Relaxed structures: KScNb2O6

In KScNb2O6, every Sc atom was replaced by Al or Bi. Each began in the structure of KScNb2O6, and the atoms and the lattice relaxed within its symmetry.

KAlNb2O6 (I-42m), held on the lattice of KScNb2O6, relaxed in PBEsol (VASP):
{"group": "I-42m", "cell": {"a": 5.481, "c": 7.964}, "sites": [["Al", "2b", 0, 0, 0.5], ["K", "2a", 0, 0, 0], ["Nb", "4d", 0, 0.5, 0.25], ["O", "4c", 0, 0.5, 0], ["O", "8i", 0.1645, 0.1645, 0.6859]]}
